Relaxed structures: Zr2Ti3C5

One point defect at a time was put into Zr2Ti3C5: C vacancy (site 2 of 3); C vacancy (site 3 of 3); Zr vacancy. The perfect cell has 40 atoms. Its lattice was held, and the atoms relaxed.

Zr2Ti3C5 (R-3m), relaxed in r2SCAN:
{"group": "R-3m", "cell": {"a": 3.181, "c": 38.769}, "sites": [["C", "3b", 0, 0, 0.5], ["C", "6c", 0, 0, 0.1035], ["C", "6c", 0, 0, 0.3017], ["Ti", "3a", 0, 0, 0], ["Ti", "6c", 0, 0, 0.1983], ["Zr", "6c", 0, 0, 0.4009]]}

Zr2Ti3C5 (R-3m), relaxed in PBEsol:
{"group": "R-3m", "cell": {"a": 3.155, "c": 38.419}, "sites": [["C", "3b", 0, 0, 0.5], ["C", "6c", 0, 0, 0.1036], ["C", "6c", 0, 0, 0.3018], ["Ti", "3a", 0, 0, 0], ["Ti", "6c", 0, 0, 0.1982], ["Zr", "6c", 0, 0, 0.4009]]}

A neutral C vacancy (site 2 of 3) in Zr2Ti3C5 (R-3m), 40-atom cell, relaxed in r2SCAN:
{"group": "R3m", "cell": {"a": 6.362, "c": 38.769}, "sites": [["C", "3a", 0, 0, 0.1995], ["C", "3a", 0, 0, 0.3961], ["C", "3a", 0, 0, 0.8021], ["C", "3a", 0, 0, 0.9994], ["C", "9b", 0.0001, 0.5, 0.6034], ["C", "9b", 0.0006, 0.5003, 0.8019], ["C", "9b", 0.0015, 0.5007, 0.1985], ["C", "9b", 0.1672, 0.3345, 0.7297], ["C", "9b", 0.1686, 0.3371, 0.3325], ["Ti", "3a", 0, 0, 0.3012], ["Ti", "3a", 0, 0, 0.5], ["Ti", "3a", 0, 0, 0.6977], ["Ti", "9b", 0.0026, 0.5013, 0.4994], ["Ti", "9b", 0.1684, 0.3369, 0.0326], ["Ti", "9b", 0.1744, 0.3488, 0.6367], ["Zr", "3a", 0, 0, 0.0993], ["Zr", "3a", 0, 0, 0.9012], ["Zr", "9b", 0.0059, 0.5029, 0.8994], ["Zr", "9b", 0.1669, 0.3338, 0.4326]]}

A neutral C vacancy (site 2 of 3) in Zr2Ti3C5 (R-3m), 40-atom cell, relaxed in PBEsol:
{"group": "R3m", "cell": {"a": 6.31, "c": 38.419}, "sites": [["C", "3a", 0, 0, 0.0004], ["C", "3a", 0, 0, 0.1978], ["C", "3a", 0, 0, 0.604], ["C", "3a", 0, 0, 0.8006], ["C", "9b", 0.0009, 0.5004, 0.6038], ["C", "9b", 0.0034, 0.5017, 0.0007], ["C", "9b", 0.1667, 0.3333, 0.7299], ["C", "9b", 0.1669, 0.3339, 0.5314], ["C", "9b", 0.1673, 0.3346, 0.135], ["Ti", "3a", 0, 0, 0.3022], ["Ti", "3a", 0, 0, 0.5], ["Ti", "3a", 0, 0, 0.6987], ["Ti", "9b", 0.0032, 0.5016, 0.3009], ["Ti", "9b", 0.0148, 0.5074, 0.6967], ["Ti", "9b", 0.1678, 0.3355, 0.8339], ["Zr", "3a", 0, 0, 0.0989], ["Zr", "3a", 0, 0, 0.9008], ["Zr", "9b", 0.0004, 0.5002, 0.9008], ["Zr", "9b", 0.1694, 0.3387, 0.4338]]}

A neutral C vacancy (site 3 of 3) in Zr2Ti3C5 (R-3m), 40-atom cell, relaxed in r2SCAN:
{"group": "R-3m", "cell": {"a": 6.362, "c": 38.769}, "sites": [["C", "6c", 0, 0, 0.1983], ["C", "6c", 0, 0, 0.396], ["C", "9e", 0, 0.5, 0], ["C", "18h", 0.0003, 0.5001, 0.1983], ["C", "18h", 0.0029, 0.5014, 0.6041], ["Ti", "3b", 0, 0, 0.5], ["Ti", "6c", 0, 0, 0.3018], ["Ti", "9d", 0, 0.5, 0.5], ["Ti", "18h", 0.0147, 0.5074, 0.3003], ["Zr", "6c", 0, 0, 0.0987], ["Zr", "18h", 0.0019, 0.501, 0.8999]]}

A neutral C vacancy (site 3 of 3) in Zr2Ti3C5 (R-3m), 40-atom cell, relaxed in PBEsol:
{"group": "R-3m", "cell": {"a": 6.31, "c": 38.419}, "sites": [["C", "6c", 0, 0, 0.104], ["C", "6c", 0, 0, 0.3018], ["C", "9d", 0, 0.5, 0.5], ["C", "18h", 0.0002, 0.5001, 0.6982], ["C", "18h", 0.0026, 0.5013, 0.1042], ["Ti", "3a", 0, 0, 0], ["Ti", "6c", 0, 0, 0.1981], ["Ti", "9e", 0, 0.5, 0], ["Ti", "18h", 0.0141, 0.5071, 0.8004], ["Zr", "6c", 0, 0, 0.4013], ["Zr", "18h", 0.0018, 0.5009, 0.4]]}

A neutral Zr vacancy in Zr2Ti3C5 (R-3m), 40-atom cell, relaxed in r2SCAN:
{"group": "R3m", "cell": {"a": 6.362, "c": 38.769}, "sites": [["C", "3a", 0, 0, 0.1989], ["C", "3a", 0, 0, 0.3965], ["C", "3a", 0, 0, 0.6028], ["C", "3a", 0, 0, 0.8021], ["C", "3a", 0, 0, 0.9996], ["C", "9b", 0.0079, 0.504, 0.1968], ["C", "9b", 0.1667, 0.3335, 0.1348], ["C", "9b", 0.1669, 0.3338, 0.3337], ["C", "9b", 0.1671, 0.3342, 0.7298], ["C", "9b", 0.1706, 0.3412, 0.9386], ["Ti", "3a", 0, 0, 0.302], ["Ti", "3a", 0, 0, 0.4996], ["Ti", "3a", 0, 0, 0.6974], ["Ti", "9b", 0.0004, 0.5002, 0.6983], ["Ti", "9b", 0.007, 0.5035, 0.501], ["Ti", "9b", 0.1702, 0.3404, 0.634], ["Zr", "3a", 0, 0, 0.0998], ["Zr", "9b", 0.1667, 0.3335, 0.2341], ["Zr", "9b", 0.1668, 0.3336, 0.4324]]}

A neutral Zr vacancy in Zr2Ti3C5 (R-3m), 40-atom cell, relaxed in PBEsol:
{"group": "R3m", "cell": {"a": 6.31, "c": 38.419}, "sites": [["C", "3a", 0, 0, 0.1037], ["C", "3a", 0, 0, 0.3013], ["C", "3a", 0, 0, 0.5004], ["C", "3a", 0, 0, 0.6978], ["C", "3a", 0, 0, 0.8969], ["C", "9b", 0.0002, 0.5001, 0.4998], ["C", "9b", 0.0003, 0.5001, 0.6983], ["C", "9b", 0.0007, 0.5004, 0.1037], ["C", "9b", 0.006, 0.503, 0.895], ["C", "9b", 0.1697, 0.3394, 0.6363], ["Ti", "3a", 0, 0, 0.0003], ["Ti", "3a", 0, 0, 0.198], ["Ti", "3a", 0, 0, 0.8025], ["Ti", "9b", 0.0058, 0.5029, 0.1991], ["Ti", "9b", 0.1669, 0.3337, 0.1351], ["Ti", "9b", 0.1695, 0.3391, 0.3325], ["Zr", "3a", 0, 0, 0.4003], ["Zr", "9b", 0.0001, 0.5, 0.5991], ["Zr", "9b", 0.0003, 0.5001, 0.401]]}
